Relaxed structures: MgSn5O6

Sheets with different numbers of layers were taken from layered MgSn5O6, stacked as in the bulk. Each sheet stands free in vacuum, and its atoms and in-plane lattice relaxed.

A sheet of MgSn5O6 (Pm), 1 layer, relaxed in PBE+D3(BJ) (VASP):
12
Lattice="3.7248 0 0 0 11.8189 0 0 0 15.3858" pbc="T T F"
Sn 0 1.784 6.426
Sn 0 6.095 6.426
Sn 0 9.849 6.696
O 0 3.94 7.135
O 1.862 1.944 7.693
O 1.862 5.935 7.693
Mg 1.862 3.94 7.78
O 0 7.895 7.786
O 0 11.804 7.786
O 1.862 9.849 7.953
Sn 1.862 0.077 8.983
Sn 1.862 7.803 8.983

A sheet of MgSn5O6 (Pm), 2 layers, relaxed in PBE+D3(BJ) (VASP):
24
Lattice="3.9024 0 0 0 11.3443 0 0 0 20.1207" pbc="T T F"
Sn 0 1.774 6.453
Sn 0 5.737 6.455
Sn 0 9.438 6.543
O 0 3.752 7.489
O 1.951 1.799 7.596
O 1.951 5.705 7.607
O 0 7.571 7.744
O 1.951 9.446 7.685
O 0 11.299 7.778
Mg 1.951 3.751 8.038
Sn 1.951 0.004 8.851
Sn 1.951 7.516 8.851
Sn 0 2.099 11.241
Sn 0 9.371 11.224
Sn 0 5.677 11.367
O 0 0.098 12.22
O 1.951 2.044 12.353
O 1.951 9.435 12.394
O 1.951 5.686 12.495
O 0 7.544 12.522
Mg 1.951 0.065 12.596
O 0 3.847 12.631
Sn 1.951 3.792 13.714
Sn 1.951 7.624 13.651
